Relaxed structures: AlBN2

Biaxial strain was applied to AlBN2 in the (0001) plane. Positive strain is tensile. Indices refer to the conventional cell of the ordered crystal (R3m). On the cubic axes of the simpler crystal in which B and Al aren't told apart, (0001) is of the type {111}. The atoms and the rest of the lattice relaxed, so that the only stress is the imposed one.

AlBN2 (R3m), -2% biaxial strain in the (0001) plane, relaxed in PBEsol (VASP):
{"group": "R3m", "cell": {"a": 2.79, "c": 14.098}, "sites": [["Al", "3a", 0, 0, 0.4998], ["B", "3a", 0, 0, 0.9957], ["N", "3a", 0, 0, 0.3665], ["N", "3a", 0, 0, 0.888]]}

AlBN2 (R3m), -1% biaxial strain in the (0001) plane, relaxed in PBEsol (VASP):
{"group": "R3m", "cell": {"a": 2.818, "c": 14.056}, "sites": [["Al", "3a", 0, 0, 0.4997], ["B", "3a", 0, 0, 0.0043], ["N", "3a", 0, 0, 0.1124], ["N", "3a", 0, 0, 0.6335]]}

AlBN2 (R3m), +2% biaxial strain in the (0001) plane, other dimensions held, relaxed in PBEsol (VASP):
{"group": "R3m", "cell": {"a": 2.904, "c": 14.014}, "sites": [["Al", "3a", 0, 0, 0.4986], ["B", "3a", 0, 0, 0.0047], ["N", "3a", 0, 0, 0.1133], ["N", "3a", 0, 0, 0.6334]]}
